Rb2AuI (Fm-3m)

Rb2AuI was modelled from Cs2AuI (Fm-3m) by replacing Cs by Rb.

How was it computed?
Structure relaxed by HSE06 in the program VASP. Relaxed separately: r2SCAN (VASP), the machine-learned potential SevenNet-l3i5 and rSCAN (VASP).

Computing times, on virtual CPUs of a shared Intel Xeon server
Method | k-points | One run
HSE06 (VASP) | 4×4×4 | 6 min on 2 CPUs
r2SCAN (VASP) | 6×6×6 | 93 s on 1 CPU
rSCAN (VASP) | 6×6×6 | 1.8 min on 1 CPU
SCAN+rVV10 (VASP) | 6×6×6 | 2.4 min on 1 CPU
ωB97X (VASP) | 3×3×3 | 3.4 min on 1 CPU
HSE06+BSE (VASP) | 6×6×6 | 13 min on 16 CPUs
SevenNet-l3i5 | n/a | under 1 s on 1 CPU
One run is the wall time to compute the 4-atom cell from scratch, at fixed geometry with those k-points, plus any analysis of its bands, orbitals and charges, which differs between methods. Semilocal runs correct the energies, forces and stresses of HSE06 (VASP) for a coarse k-mesh, and a single run's time leaves them out. The time of a method with +BSE in its name includes its semilocal bands and screening, but not the run whose gap it borrows.

Spin-orbit coupling is left out of the properties listed below, though the crystal holds I. The formation energy's elemental references include the I2 molecule.

Where are the atoms?
The crystal is cubic (Fm-3m). Its primitive cell in fractional coordinates:
a, b, c = 6.151, 6.151, 6.151 Å; α, β, γ = 60°, 60°, 60°
I 0.5 0.5 0.5
Rb 0.25 0.25 0.25
Rb 0.75 0.75 0.75
Au 0 0 0

What does the calculation predict?
Property | Method and value
Band gap (eV) | HSE06 gives 3.33, r2SCAN gives 3.26, rSCAN gives 3.21
Formation energy (eV/atom) | HSE06 gives −0.923, r2SCAN gives −1.047, SevenNet-l3i5 gives −0.884, rSCAN gives −1.003
Volume per atom (Å³) | HSE06 gives 41.13, r2SCAN gives 39.40, SevenNet-l3i5 gives 42.04, rSCAN gives 39.36
Bulk modulus (GPa) | SevenNet-l3i5 gives 14
Harmonic-mean electron mass (m_e) | r2SCAN gives 0.499, rSCAN gives 0.494
Harmonic-mean hole mass (m_e) | r2SCAN gives 0.80, rSCAN gives 0.79
Shear modulus (GPa) | SevenNet-l3i5 gives 4

In HSE06 the gap is direct; the valence edge is mainly Au s and I p; the conduction edge is mainly Au p and Rb s. ωB97X typically makes a semiconductor's gap 4.2 eV too wide. The hybrid ωB97X in the program VASP disagrees on the band gap, giving 7.25 eV. Excitons were added by the Bethe-Salpeter equation (HSE06+BSE, in VASP), on r2SCAN bands moved rigidly to the gap of HSE06. In tests, such excitons' binding energies lay 10 to 90% above those of published calculations. The ions are held still. In a polar crystal their screening weakens the real binding, at times severalfold if it is well under 1 eV. The equation's k-mesh and limited bands can put its refractive index 5% off, or 10% near the absorption edge. HSE06's gap is often 1 to 3 eV too narrow in a wide-gap crystal, and about 1 eV in a thin film, which puts the excitons too low by as much, and an index up to 15% too high. In HSE06+BSE, the lowest direct exciton's binding energy is 0.72 eV, the lowest bright exciton's energy is 2.61 eV and the mean refractive index at 589 nm is 2.53. The binding energy counts from the smallest direct gap, and that exciton is bright.

What is known of its stability?
At 0 K, PBEsol in the program VASP finds no imaginary vibration at the zone centre.